Relaxed structures: Sr4NiPtCu2P4

Biaxial strain was applied to Sr4NiPtCu2P4 in the (001) plane. Positive strain is tensile. Indices refer to the conventional cell of the ordered crystal (Imm2). On the hexagonal axes of the simpler crystal in which Pt and Ni aren't told apart, (001) is of the type {10-10}. The atoms and the rest of the lattice relaxed, so that the only stress is the imposed one.

Sr4NiPtCu2P4 (Imm2), relaxed in r2SCAN+SOC (our DFT code):
{"group": "Imm2", "cell": {"a": 4.031, "b": 17.702, "c": 6.986}, "sites": [["Cu", "4d", 0, 0.25, 0.3331], ["Ni", "2b", 0, 0.5, 0.6689], ["P", "2a", 0, 0, 0.3175], ["P", "2b", 0, 0.5, 0.3519], ["P", "4d", 0, 0.2497, 0.6661], ["Pt", "2a", 0, 0, 0.6655], ["Sr", "4d", 0, 0.1256, 0.0008], ["Sr", "4d", 0, 0.376, 0.9982]]}

Sr4NiPtCu2P4 (Imm2), relaxed in r2SCAN-L (VASP):
{"group": "Imm2", "cell": {"a": 4.052, "b": 17.58, "c": 7.028}, "sites": [["Cu", "4d", 0, 0.2501, 0.3332], ["Ni", "2b", 0, 0.5, 0.6694], ["P", "2a", 0, 0, 0.3158], ["P", "2b", 0, 0.5, 0.3536], ["P", "4d", 0, 0.2496, 0.666], ["Pt", "2a", 0, 0, 0.6654], ["Sr", "4d", 0, 0.1257, 0.0009], ["Sr", "4d", 0, 0.376, 0.9979]]}

Sr4NiPtCu2P4 (Imm2), relaxed in WC (SIESTA):
{"group": "Imm2", "cell": {"a": 4.013, "b": 17.436, "c": 6.966}, "sites": [["Cu", "4d", 0, 0.2501, 0.3331], ["Ni", "2b", 0, 0.5, 0.6702], ["P", "2a", 0, 0, 0.3155], ["P", "2b", 0, 0.5, 0.3539], ["P", "4d", 0, 0.2497, 0.6659], ["Pt", "2a", 0, 0, 0.6652], ["Sr", "4d", 0, 0.1262, 0.0005], ["Sr", "4d", 0, 0.376, 0.9981]]}

Sr4NiPtCu2P4 (Imm2), -2% biaxial strain in the (001) plane, relaxed in r2SCAN (our DFT code):
{"group": "Imm2", "cell": {"a": 3.954, "b": 17.33, "c": 7.08}, "sites": [["Cu", "4d", 0, 0.2501, 0.6647], ["Ni", "2b", 0, 0.5, 0.3331], ["P", "2a", 0, 0, 0.6828], ["P", "2b", 0, 0.5, 0.6474], ["P", "4d", 0, 0.2495, 0.3347], ["Pt", "2a", 0, 0, 0.3355], ["Sr", "4d", 0, 0.126, 0.9988], ["Sr", "4d", 0, 0.3756, 0.0024]]}

Sr4NiPtCu2P4 (Imm2), -2% biaxial strain in the (001) plane, relaxed in PBEsol (our DFT code):
{"group": "Imm2", "cell": {"a": 3.918, "b": 17.16, "c": 7.025}, "sites": [["Cu", "4d", 0, 0.2501, 0.3354], ["Ni", "2b", 0, 0.5, 0.6673], ["P", "2a", 0, 0, 0.3178], ["P", "2b", 0, 0.5, 0.3525], ["P", "4d", 0, 0.2495, 0.6651], ["Pt", "2a", 0, 0, 0.6637], ["Sr", "4d", 0, 0.1259, 0.0015], ["Sr", "4d", 0, 0.3755, 0.9974]]}

Sr4NiPtCu2P4 (Imm2), -2% biaxial strain in the (001) plane, relaxed in r2SCAN+SOC (our DFT code):
{"group": "Imm2", "cell": {"a": 3.95, "b": 17.347, "c": 7.08}, "sites": [["Cu", "4d", 0, 0.2501, 0.3354], ["Ni", "2b", 0, 0.5, 0.6667], ["P", "2a", 0, 0, 0.3181], ["P", "2b", 0, 0.5, 0.3522], ["P", "4d", 0, 0.2496, 0.6652], ["Pt", "2a", 0, 0, 0.6638], ["Sr", "4d", 0, 0.126, 0.0012], ["Sr", "4d", 0, 0.3754, 0.9977]]}

Sr4NiPtCu2P4 (Imm2), -2% biaxial strain in the (001) plane, relaxed in HSE06 (our DFT code):
{"group": "Imm2", "cell": {"a": 3.971, "b": 17.223, "c": 7.11}, "sites": [["Cu", "4d", 0, 0.2502, 0.3351], ["Ni", "2b", 0, 0.5, 0.6673], ["P", "2a", 0, 0, 0.3185], ["P", "2b", 0, 0.5, 0.3518], ["P", "4d", 0, 0.2495, 0.6648], ["Pt", "2a", 0, 0, 0.665], ["Sr", "4d", 0, 0.1261, 0.0017], ["Sr", "4d", 0, 0.3752, 0.9972]]}

Sr4NiPtCu2P4 (Imm2), -1% biaxial strain in the (001) plane, relaxed in r2SCAN (our DFT code):
{"group": "Imm2", "cell": {"a": 3.994, "b": 17.507, "c": 7.035}, "sites": [["Cu", "4d", 0, 0.2501, 0.6658], ["Ni", "2b", 0, 0.5, 0.332], ["P", "2a", 0, 0, 0.6831], ["P", "2b", 0, 0.5, 0.6473], ["P", "4d", 0, 0.2496, 0.3345], ["Pt", "2a", 0, 0, 0.3348], ["Sr", "4d", 0, 0.1259, 0.999], ["Sr", "4d", 0, 0.3758, 0.0021]]}

Sr4NiPtCu2P4 (Imm2), -1% biaxial strain in the (001) plane, relaxed in PBEsol (our DFT code):
{"group": "Imm2", "cell": {"a": 3.958, "b": 17.335, "c": 6.976}, "sites": [["Cu", "4d", 0, 0.2501, 0.3342], ["Ni", "2b", 0, 0.5, 0.6686], ["P", "2a", 0, 0, 0.3174], ["P", "2b", 0, 0.5, 0.3524], ["P", "4d", 0, 0.2496, 0.6654], ["Pt", "2a", 0, 0, 0.6646], ["Sr", "4d", 0, 0.1258, 0.0013], ["Sr", "4d", 0, 0.3757, 0.9976]]}

Sr4NiPtCu2P4 (Imm2), -1% biaxial strain in the (001) plane, relaxed in r2SCAN+SOC (our DFT code):
{"group": "Imm2", "cell": {"a": 3.991, "b": 17.524, "c": 7.033}, "sites": [["Cu", "4d", 0, 0.2501, 0.6657], ["Ni", "2b", 0, 0.5, 0.3322], ["P", "2a", 0, 0, 0.6821], ["P", "2b", 0, 0.5, 0.6479], ["P", "4d", 0, 0.2497, 0.3345], ["Pt", "2a", 0, 0, 0.3353], ["Sr", "4d", 0, 0.1259, 0.999], ["Sr", "4d", 0, 0.3757, 0.0021]]}

Sr4NiPtCu2P4 (Imm2), -1% biaxial strain in the (001) plane, relaxed in HSE06 (our DFT code):
{"group": "Imm2", "cell": {"a": 4.012, "b": 17.398, "c": 7.068}, "sites": [["Cu", "4d", 0, 0.2502, 0.3345], ["Ni", "2b", 0, 0.5, 0.6682], ["P", "2a", 0, 0, 0.318], ["P", "2b", 0, 0.5, 0.3514], ["P", "4d", 0, 0.2496, 0.6651], ["Pt", "2a", 0, 0, 0.6657], ["Sr", "4d", 0, 0.1262, 0.0014], ["Sr", "4d", 0, 0.3752, 0.9974]]}

Sr4NiPtCu2P4 (Imm2), +1% biaxial strain in the (001) plane, relaxed in r2SCAN (our DFT code):
{"group": "Imm2", "cell": {"a": 4.075, "b": 17.861, "c": 6.951}, "sites": [["Cu", "4d", 0, 0.25, 0.3322], ["Ni", "2b", 0, 0.5, 0.6698], ["P", "2a", 0, 0, 0.3167], ["P", "2b", 0, 0.5, 0.352], ["P", "4d", 0, 0.2497, 0.6665], ["Pt", "2a", 0, 0, 0.6666], ["Sr", "4d", 0, 0.1255, 0.0005], ["Sr", "4d", 0, 0.3763, 0.9982]]}

Sr4NiPtCu2P4 (Imm2), +1% biaxial strain in the (001) plane, relaxed in PBEsol (our DFT code):
{"group": "Imm2", "cell": {"a": 4.038, "b": 17.685, "c": 6.889}, "sites": [["Cu", "4d", 0, 0.2501, 0.332], ["Ni", "2b", 0, 0.5, 0.6707], ["P", "2a", 0, 0, 0.3169], ["P", "2b", 0, 0.5, 0.3517], ["P", "4d", 0, 0.2497, 0.6665], ["Pt", "2a", 0, 0, 0.6663], ["Sr", "4d", 0, 0.1255, 0.0008], ["Sr", "4d", 0, 0.3762, 0.9979]]}

Sr4NiPtCu2P4 (Imm2), +1% biaxial strain in the (001) plane, relaxed in r2SCAN+SOC (our DFT code):
{"group": "Imm2", "cell": {"a": 4.071, "b": 17.878, "c": 6.944}, "sites": [["Cu", "4d", 0, 0.25, 0.3321], ["Ni", "2b", 0, 0.5, 0.6697], ["P", "2a", 0, 0, 0.3174], ["P", "2b", 0, 0.5, 0.3513], ["P", "4d", 0, 0.2498, 0.6666], ["Pt", "2a", 0, 0, 0.6663], ["Sr", "4d", 0, 0.1253, 0.0005], ["Sr", "4d", 0, 0.3764, 0.9983]]}

Sr4NiPtCu2P4 (Imm2), +1% biaxial strain in the (001) plane, relaxed in HSE06 (our DFT code):
{"group": "Imm2", "cell": {"a": 4.093, "b": 17.75, "c": 6.982}, "sites": [["Cu", "4d", 0, 0.2501, 0.6674], ["Ni", "2b", 0, 0.5, 0.33], ["P", "2a", 0, 0, 0.6832], ["P", "2b", 0, 0.5, 0.6488], ["P", "4d", 0, 0.2497, 0.3334], ["Pt", "2a", 0, 0, 0.3334], ["Sr", "4d", 0, 0.1256, 0.9992], ["Sr", "4d", 0, 0.376, 0.0023]]}

Sr4NiPtCu2P4 (Imm2), +2% biaxial strain in the (001) plane, relaxed in r2SCAN (our DFT code):
{"group": "Imm2", "cell": {"a": 4.115, "b": 18.038, "c": 6.917}, "sites": [["Cu", "4d", 0, 0.25, 0.3316], ["Ni", "2b", 0, 0.5, 0.6704], ["P", "2a", 0, 0, 0.3167], ["P", "2b", 0, 0.5, 0.3513], ["P", "4d", 0, 0.2498, 0.667], ["Pt", "2a", 0, 0, 0.6672], ["Sr", "4d", 0, 0.1253, 0.0003], ["Sr", "4d", 0, 0.3766, 0.9983]]}

Sr4NiPtCu2P4 (Imm2), +2% biaxial strain in the (001) plane, relaxed in PBEsol (our DFT code):
{"group": "Imm2", "cell": {"a": 4.078, "b": 17.86, "c": 6.852}, "sites": [["Cu", "4d", 0, 0.25, 0.6688], ["Ni", "2b", 0, 0.5, 0.3285], ["P", "2a", 0, 0, 0.6832], ["P", "2b", 0, 0.5, 0.6491], ["P", "4d", 0, 0.2498, 0.3329], ["Pt", "2a", 0, 0, 0.3328], ["Sr", "4d", 0, 0.1253, 0.9994], ["Sr", "4d", 0, 0.3764, 0.002]]}

Sr4NiPtCu2P4 (Imm2), +2% biaxial strain in the (001) plane, relaxed in r2SCAN+SOC (our DFT code):
{"group": "Imm2", "cell": {"a": 4.111, "b": 18.055, "c": 6.909}, "sites": [["Cu", "4d", 0, 0.25, 0.3315], ["Ni", "2b", 0, 0.5, 0.6702], ["P", "2a", 0, 0, 0.3174], ["P", "2b", 0, 0.5, 0.3504], ["P", "4d", 0, 0.2499, 0.6672], ["Pt", "2a", 0, 0, 0.6672], ["Sr", "4d", 0, 0.125, 0.0003], ["Sr", "4d", 0, 0.3768, 0.9985]]}

Sr4NiPtCu2P4 (Imm2), +2% biaxial strain in the (001) plane, relaxed in r2SCAN-L (VASP):
{"group": "Imm2", "cell": {"a": 4.133, "b": 17.932, "c": 6.953}, "sites": [["Cu", "4d", 0, 0.25, 0.3315], ["Ni", "2b", 0, 0.5, 0.6712], ["P", "2a", 0, 0, 0.3156], ["P", "2b", 0, 0.5, 0.3524], ["P", "4d", 0, 0.2498, 0.6669], ["Pt", "2a", 0, 0, 0.6667], ["Sr", "4d", 0, 0.1253, 0.0003], ["Sr", "4d", 0, 0.3765, 0.9982]]}

Sr4NiPtCu2P4 (Imm2), +2% biaxial strain in the (001) plane, relaxed in HSE06 (our DFT code):
{"group": "Imm2", "cell": {"a": 4.133, "b": 17.926, "c": 6.946}, "sites": [["Cu", "4d", 0, 0.2501, 0.332], ["Ni", "2b", 0, 0.5, 0.6705], ["P", "2a", 0, 0, 0.3167], ["P", "2b", 0, 0.5, 0.3504], ["P", "4d", 0, 0.2498, 0.6674], ["Pt", "2a", 0, 0, 0.6669], ["Sr", "4d", 0, 0.1253, 0.0004], ["Sr", "4d", 0, 0.3764, 0.9979]]}

Sr4NiPtCu2P4 (Imm2), +2% biaxial strain in the (001) plane, relaxed in WC (SIESTA):
{"group": "Imm2", "cell": {"a": 4.093, "b": 17.786, "c": 6.884}, "sites": [["Cu", "4d", 0, 0.25, 0.3311], ["Ni", "2b", 0, 0.5, 0.6721], ["P", "2a", 0, 0, 0.3152], ["P", "2b", 0, 0.5, 0.3527], ["P", "4d", 0, 0.2499, 0.667], ["Pt", "2a", 0, 0, 0.6669], ["Sr", "4d", 0, 0.1258, 0], ["Sr", "4d", 0, 0.3767, 0.9984]]}

Sr4NiPtCu2P4 (Imm2), +2% biaxial strain in the (001) plane, other dimensions held, relaxed in r2SCAN (our DFT code):
{"group": "Imm2", "cell": {"a": 4.115, "b": 18.038, "c": 6.99}, "sites": [["Cu", "4d", 0, 0.25, 0.3322], ["Ni", "2b", 0, 0.5, 0.6694], ["P", "2a", 0, 0, 0.3169], ["P", "2b", 0, 0.5, 0.3514], ["P", "4d", 0, 0.2498, 0.6667], ["Pt", "2a", 0, 0, 0.6669], ["Sr", "4d", 0, 0.1253, 0.0003], ["Sr", "4d", 0, 0.3767, 0.9984]]}

Sr4NiPtCu2P4 (Imm2), +2% biaxial strain in the (001) plane, other dimensions held, relaxed in PBEsol (our DFT code):
{"group": "Imm2", "cell": {"a": 4.078, "b": 17.86, "c": 6.929}, "sites": [["Cu", "4d", 0, 0.25, 0.6681], ["Ni", "2b", 0, 0.5, 0.3296], ["P", "2a", 0, 0, 0.6828], ["P", "2b", 0, 0.5, 0.6489], ["P", "4d", 0, 0.2498, 0.3332], ["Pt", "2a", 0, 0, 0.3334], ["Sr", "4d", 0, 0.1252, 0.9994], ["Sr", "4d", 0, 0.3765, 0.002]]}

Sr4NiPtCu2P4 (Imm2), +2% biaxial strain in the (001) plane, other dimensions held, relaxed in r2SCAN+SOC (our DFT code):
{"group": "Imm2", "cell": {"a": 4.111, "b": 18.055, "c": 6.986}, "sites": [["Cu", "4d", 0, 0.25, 0.3321], ["Ni", "2b", 0, 0.5, 0.6692], ["P", "2a", 0, 0, 0.3178], ["P", "2b", 0, 0.5, 0.3506], ["P", "4d", 0, 0.2499, 0.6669], ["Pt", "2a", 0, 0, 0.6667], ["Sr", "4d", 0, 0.125, 0.0003], ["Sr", "4d", 0, 0.3768, 0.9985]]}

Sr4NiPtCu2P4 (Imm2), +2% biaxial strain in the (001) plane, other dimensions held, relaxed in HSE06 (our DFT code):
{"group": "Imm2", "cell": {"a": 4.133, "b": 17.926, "c": 7.022}, "sites": [["Cu", "4d", 0, 0.25, 0.3327], ["Ni", "2b", 0, 0.5, 0.6695], ["P", "2a", 0, 0, 0.3171], ["P", "2b", 0, 0.5, 0.3505], ["P", "4d", 0, 0.2498, 0.6669], ["Pt", "2a", 0, 0, 0.6667], ["Sr", "4d", 0, 0.1253, 0.0006], ["Sr", "4d", 0, 0.3764, 0.9979]]}
